Relaxed structures: Li8HfO6

The amount of N in Li8HfO6 was varied, by putting it in place of one O atom in cells of 30 and 15 atoms. In each cell the atoms and the lattice relaxed.

N substituting for O in Li8HfO6 (R-3), 8.33% N, spin-polarized, relaxed in PBEsol (VASP):
30
Lattice="-2.7339 4.7454 -0.0454 -2.7212 -4.7381 0.0184 2.7805 -1.6534 10.3033" pbc="T T T"
Hf -2.732 4.735 -0.039
Li -2.73 -1.574 0.15
O -1.69 -0.052 1.24
O -1.854 3.296 1.206
O -1.922 -3.248 1.251
Li -1.075 1.695 1.839
Li -0.936 -1.772 1.867
Li -3.468 0.095 1.851
Li -1.833 3.365 3.206
Li -2.002 -3.224 3.276
Li -1.645 -0.095 3.254
O -3.565 0.106 3.843
O -1.058 1.664 3.831
O -0.904 -1.699 3.907
Li -2.755 -1.487 4.953
Hf 0.019 -3.17 5.133
Li 0.147 -0.045 5.305
N -1.806 0.06 6.315
O -1.59 -3.316 6.448
O 0.826 -1.723 6.404
Li -0.662 1.623 6.969
Li -0.891 -5.037 7.061
Li -1.023 -1.581 7.076
Li -1.6 -3.37 8.449
Li 0.795 -1.759 8.439
Li -1.712 0.1 8.432
O -0.748 1.595 9.026
O -0.818 -4.968 9.075
O -0.969 -1.624 9.071
Li 0.055 -0.084 10.145

N substituting for O in Li8HfO6 (R-3), 16.7% N, spin-polarized, relaxed in PBEsol (VASP):
15
Lattice="2.718 4.7677 -0.0336 2.7528 -4.7876 0.0886 -2.7816 -1.5162 -5.1677" pbc="T T T"
Li 0.082 -3.137 -4.958
N 0.829 1.747 -3.991
O 0.768 -4.821 -3.847
O 1.062 -1.656 -3.826
Li -0.741 -1.442 -3.299
Li 1.749 -3.381 -3.207
Li 1.626 0.1 -3.228
Li 0.916 1.797 -1.891
Li 1.069 -1.694 -1.824
Li 3.44 -0.068 -1.83
O 1.862 3.31 -1.299
O 1.831 -3.3 -1.173
O 1.666 0.082 -1.249
Li 2.673 1.696 -0.15
Hf 2.743 -4.772 0.07
